Relaxed structures: TiIrGe

In TiIrGe, one Ge atom in 12 was replaced by Ga, Sb or Pb. All runs used one cell of 36 atoms, in which the atoms and the lattice relaxed.

Ga substituting for Ge in TiIrGe (P-62c), 1 in 12, relaxed in r2SCAN:
{"group": "C2", "cell": {"a": 11.928, "b": 6.877, "c": 13.542, "beta": 90.03}, "sites": [["Ga", "2a", 0, 0.7321, 0], ["Ge", "2b", 0, 0.7305, 0.5], ["Ge", "4c", 0.0001, 0.7133, 0.7518], ["Ge", "4c", 0.1331, 0.1307, 0.0002], ["Ge", "4c", 0.1346, 0.1351, 0.5], ["Ge", "4c", 0.1438, 0.1452, 0.2503], ["Ge", "4c", 0.1444, 0.1431, 0.7495], ["Ir", "4c", 0, 0.0001, 0.3674], ["Ir", "4c", 0.0001, 0.0031, 0.134], ["Ir", "4c", 0.1662, 0.5009, 0.2724], ["Ir", "4c", 0.1668, 0.5004, 0.4826], ["Ir", "4c", 0.1669, 0.4999, 0.772], ["Ir", "4c", 0.1677, 0.4972, 0.9833], ["Ti", "4c", 0.0144, 0.3931, 0.1223], ["Ti", "4c", 0.0145, 0.39, 0.6254], ["Ti", "4c", 0.1872, 0.7833, 0.6247], ["Ti", "4c", 0.1879, 0.7821, 0.124], ["Ti", "4c", 0.2009, 0.8239, 0.8769], ["Ti", "4c", 0.2019, 0.8273, 0.3754]]}

Ga substituting for Ge in TiIrGe (P-62c), 1 in 12, relaxed in PBEsol:
{"group": "C2", "cell": {"a": 11.916, "b": 6.871, "c": 13.334, "beta": 90.03}, "sites": [["Ga", "2a", 0, 0.7319, 0], ["Ge", "2b", 0, 0.7306, 0.5], ["Ge", "4c", 0.0001, 0.712, 0.7515], ["Ge", "4c", 0.1331, 0.131, 0.0002], ["Ge", "4c", 0.1345, 0.135, 0.5], ["Ge", "4c", 0.1444, 0.1457, 0.2504], ["Ge", "4c", 0.1449, 0.1438, 0.7494], ["Ir", "4c", 0, 0, 0.3667], ["Ir", "4c", 0.0001, 0.0027, 0.1349], ["Ir", "4c", 0.1662, 0.5009, 0.2727], ["Ir", "4c", 0.1668, 0.5004, 0.483], ["Ir", "4c", 0.1669, 0.4999, 0.7728], ["Ir", "4c", 0.1678, 0.4973, 0.9842], ["Ti", "4c", 0.0148, 0.3924, 0.1225], ["Ti", "4c", 0.0153, 0.39, 0.6253], ["Ti", "4c", 0.1869, 0.7822, 0.6247], ["Ti", "4c", 0.1873, 0.7817, 0.1241], ["Ti", "4c", 0.2009, 0.825, 0.8767], ["Ti", "4c", 0.2023, 0.8285, 0.3754]]}

Ga substituting for Ge in TiIrGe (P-62c), 1 in 12, relaxed in HSE06:
{"group": "C2", "cell": {"a": 11.9, "b": 6.863, "c": 13.457, "beta": 90.03}, "sites": [["Ga", "2a", 0, 0.7328, 0], ["Ge", "2b", 0, 0.732, 0.5], ["Ge", "4c", 0.0002, 0.7129, 0.7519], ["Ge", "4c", 0.1326, 0.1302, 0.0003], ["Ge", "4c", 0.1339, 0.1345, 0.5], ["Ge", "4c", 0.1441, 0.1455, 0.2503], ["Ge", "4c", 0.1446, 0.1436, 0.7495], ["Ir", "4c", 0, 0.0001, 0.3662], ["Ir", "4c", 0.0001, 0.0033, 0.1353], ["Ir", "4c", 0.1662, 0.5009, 0.272], ["Ir", "4c", 0.1668, 0.5005, 0.4824], ["Ir", "4c", 0.1669, 0.4999, 0.7713], ["Ir", "4c", 0.1679, 0.4967, 0.9829], ["Ti", "4c", 0.0139, 0.3935, 0.1224], ["Ti", "4c", 0.0139, 0.3909, 0.6253], ["Ti", "4c", 0.1879, 0.7839, 0.6247], ["Ti", "4c", 0.1885, 0.7822, 0.1241], ["Ti", "4c", 0.2013, 0.8229, 0.8769], ["Ti", "4c", 0.2019, 0.8261, 0.3753]]}

Sb substituting for Ge in TiIrGe (P-62c), 1 in 12, relaxed in r2SCAN:
{"group": "C2", "cell": {"a": 11.876, "b": 6.894, "c": 13.755, "beta": 90.01}, "sites": [["Ge", "2b", 0, 0.2744, 0.5], ["Ge", "4c", 0.0001, 0.2805, 0.7474], ["Ge", "4c", 0.1353, 0.8624, 0.0001], ["Ge", "4c", 0.1376, 0.862, 0.5002], ["Ge", "4c", 0.1404, 0.8587, 0.2534], ["Ge", "4c", 0.1408, 0.8606, 0.7467], ["Ir", "4c", 0.0002, 0.9998, 0.3744], ["Ir", "4c", 0.0009, 0.995, 0.1316], ["Ir", "4c", 0.1665, 0.5002, 0.2296], ["Ir", "4c", 0.1666, 0.5001, 0.5196], ["Ir", "4c", 0.1668, 0.5014, 0.7282], ["Ir", "4c", 0.172, 0.5077, 0.0212], ["Sb", "2a", 0, 0.2757, 0], ["Ti", "4c", 0.0137, 0.6171, 0.8699], ["Ti", "4c", 0.0153, 0.6089, 0.3771], ["Ti", "4c", 0.1878, 0.2168, 0.3762], ["Ti", "4c", 0.1899, 0.2125, 0.8706], ["Ti", "4c", 0.2023, 0.173, 0.623], ["Ti", "4c", 0.2065, 0.1682, 0.1276]]}

Sb substituting for Ge in TiIrGe (P-62c), 1 in 12, relaxed in PBEsol:
{"group": "C2", "cell": {"a": 11.876, "b": 6.892, "c": 13.511, "beta": 90.04}, "sites": [["Ge", "2b", 0, 0.2715, 0.5], ["Ge", "4c", 0.0002, 0.2849, 0.7474], ["Ge", "4c", 0.1343, 0.8634, 0.0001], ["Ge", "4c", 0.1361, 0.8634, 0.5002], ["Ge", "4c", 0.1426, 0.8561, 0.2534], ["Ge", "4c", 0.1433, 0.8583, 0.7468], ["Ir", "4c", 0.0001, 0.9998, 0.3711], ["Ir", "4c", 0.0007, 0.9949, 0.1343], ["Ir", "4c", 0.1663, 0.4998, 0.2281], ["Ir", "4c", 0.1666, 0.5, 0.5187], ["Ir", "4c", 0.1669, 0.5011, 0.7273], ["Ir", "4c", 0.1717, 0.5076, 0.0203], ["Sb", "2a", 0, 0.2738, 0], ["Ti", "4c", 0.0148, 0.6167, 0.8703], ["Ti", "4c", 0.0161, 0.6088, 0.3773], ["Ti", "4c", 0.1873, 0.2183, 0.3764], ["Ti", "4c", 0.1897, 0.2146, 0.8709], ["Ti", "4c", 0.203, 0.1716, 0.6227], ["Ti", "4c", 0.2065, 0.1678, 0.1273]]}

Sb substituting for Ge in TiIrGe (P-62c), 1 in 12, relaxed in HSE06:
{"group": "C2", "cell": {"a": 11.86, "b": 6.881, "c": 13.633, "beta": 90.03}, "sites": [["Ge", "2b", 0, 0.2696, 0.5], ["Ge", "4c", 0.0002, 0.2854, 0.7475], ["Ge", "4c", 0.134, 0.8639, 0.0001], ["Ge", "4c", 0.135, 0.8647, 0.5002], ["Ge", "4c", 0.1426, 0.8562, 0.2533], ["Ge", "4c", 0.1432, 0.8584, 0.7469], ["Ir", "4c", 0.0001, 0.0001, 0.37], ["Ir", "4c", 0.0007, 0.9952, 0.1348], ["Ir", "4c", 0.1664, 0.5, 0.2283], ["Ir", "4c", 0.1666, 0.5002, 0.5191], ["Ir", "4c", 0.1669, 0.5013, 0.7278], ["Ir", "4c", 0.1712, 0.5068, 0.0205], ["Sb", "2a", 0, 0.2713, 0], ["Ti", "4c", 0.0137, 0.6164, 0.8704], ["Ti", "4c", 0.0152, 0.6079, 0.3774], ["Ti", "4c", 0.1882, 0.2175, 0.3764], ["Ti", "4c", 0.1907, 0.2129, 0.8712], ["Ti", "4c", 0.203, 0.1736, 0.6227], ["Ti", "4c", 0.2067, 0.1689, 0.1273]]}

Pb substituting for Ge in TiIrGe (P-62c), 1 in 12, relaxed in r2SCAN:
{"group": "C2", "cell": {"a": 11.932, "b": 6.938, "c": 13.635, "beta": 90.02}, "sites": [["Ge", "2b", 0, 0.7317, 0.5], ["Ge", "4c", 0, 0.7121, 0.2512], ["Ge", "4c", 0.1317, 0.1319, 0.0001], ["Ge", "4c", 0.1346, 0.1358, 0.4998], ["Ge", "4c", 0.1454, 0.1456, 0.7458], ["Ge", "4c", 0.1455, 0.1456, 0.2541], ["Ir", "4c", 0.0003, 0.0003, 0.6321], ["Ir", "4c", 0.0007, 0.0104, 0.8604], ["Ir", "4c", 0.1662, 0.4995, 0.274], ["Ir", "4c", 0.1665, 0.4998, 0.7718], ["Ir", "4c", 0.1667, 0.5004, 0.4823], ["Ir", "4c", 0.1761, 0.4832, 0.9809], ["Pb", "2a", 0, 0.7252, 0], ["Ti", "4c", 0.0138, 0.3836, 0.1287], ["Ti", "4c", 0.016, 0.3915, 0.6231], ["Ti", "4c", 0.1871, 0.7834, 0.6235], ["Ti", "4c", 0.1903, 0.788, 0.1293], ["Ti", "4c", 0.2021, 0.8286, 0.3774], ["Ti", "4c", 0.2063, 0.8318, 0.8734]]}

Pb substituting for Ge in TiIrGe (P-62c), 1 in 12, relaxed in PBEsol:
{"group": "C2", "cell": {"a": 11.923, "b": 6.928, "c": 13.428, "beta": 90.03}, "sites": [["Ge", "2b", 0, 0.2683, 0.5], ["Ge", "4c", 0.0001, 0.2889, 0.7484], ["Ge", "4c", 0.1314, 0.868, 0], ["Ge", "4c", 0.1347, 0.864, 0.5002], ["Ge", "4c", 0.1458, 0.8536, 0.2545], ["Ge", "4c", 0.1462, 0.8538, 0.7457], ["Ir", "4c", 0.0002, 0.9996, 0.3675], ["Ir", "4c", 0.0003, 0.9903, 0.1405], ["Ir", "4c", 0.1663, 0.5001, 0.7256], ["Ir", "4c", 0.1663, 0.4999, 0.2271], ["Ir", "4c", 0.1667, 0.4995, 0.5173], ["Ir", "4c", 0.1759, 0.516, 0.0182], ["Pb", "2a", 0, 0.2746, 0], ["Ti", "4c", 0.0147, 0.6165, 0.8712], ["Ti", "4c", 0.0166, 0.6084, 0.3771], ["Ti", "4c", 0.1866, 0.2178, 0.3765], ["Ti", "4c", 0.1902, 0.2138, 0.8707], ["Ti", "4c", 0.2026, 0.1701, 0.6225], ["Ti", "4c", 0.2057, 0.1682, 0.1269]]}

Pb substituting for Ge in TiIrGe (P-62c), 1 in 12, relaxed in HSE06:
{"group": "C2", "cell": {"a": 11.896, "b": 6.912, "c": 13.569, "beta": 90.03}, "sites": [["Ge", "2b", 0, 0.733, 0.5], ["Ge", "4c", 0, 0.7123, 0.2508], ["Ge", "4c", 0.1314, 0.1318, 0.0001], ["Ge", "4c", 0.1339, 0.135, 0.4998], ["Ge", "4c", 0.1454, 0.1455, 0.2538], ["Ge", "4c", 0.1455, 0.1452, 0.7461], ["Ir", "4c", 0.0003, 0.0002, 0.6334], ["Ir", "4c", 0.0007, 0.0102, 0.8596], ["Ir", "4c", 0.1661, 0.4995, 0.2732], ["Ir", "4c", 0.1664, 0.4997, 0.7709], ["Ir", "4c", 0.1667, 0.5005, 0.4815], ["Ir", "4c", 0.1756, 0.4845, 0.98], ["Pb", "2a", 0, 0.727, 0], ["Ti", "4c", 0.0132, 0.3844, 0.1285], ["Ti", "4c", 0.0154, 0.3922, 0.6233], ["Ti", "4c", 0.1878, 0.7839, 0.6238], ["Ti", "4c", 0.1908, 0.7876, 0.1289], ["Ti", "4c", 0.2021, 0.8272, 0.3771], ["Ti", "4c", 0.2065, 0.8303, 0.8738]]}
